Computed properties of CeLaFe2Pb2 (P4mm)

This crystal was derived from CeLaFe2Si2 (P4mm; itself made from CeFeSi by substitution) by replacing Si by Pb.

Method
Structure relaxed by PBEsol in the program VASP. Relaxed separately: the machine-learned potential PET-OMat-S.

Computing times, on virtual CPUs of a shared server
Method | k-points | One run
PBEsol (VASP) | 10×10×6 | 14 min on 12 CPUs
PET-OMat-S | n/a | under 1 s on 1 CPU
One run is the wall time to compute the 6-atom cell from scratch, at fixed geometry with those k-points, plus any analysis of its bands, orbitals and charges, which differs between methods.

The spins were started parallel, and another order may lie lower.

Properties
Property | Method and value
Formation energy (eV/atom) | PET-OMat-S gives −0.095
Volume per atom (Å³) | PET-OMat-S gives 25.36
Bulk modulus (GPa) | PET-OMat-S gives 48

Stability
At 0 K, PET-OMat-S finds no imaginary vibration in a supercell of 48 atoms.

Structure
The crystal is tetragonal (P4mm). Its primitive cell in extended XYZ format, in Å:
6
Lattice="0 3.2254 -3.2254 0 -3.2254 -3.2254 -6.8528 0 0" pbc="T T T"
Pb -1.466 0 0
Pb -5.356 0 -3.225
Fe -6.796 -1.613 -1.613
Fe -6.796 1.613 -1.613
La -1.999 0 -3.225
Ce -4.999 0 0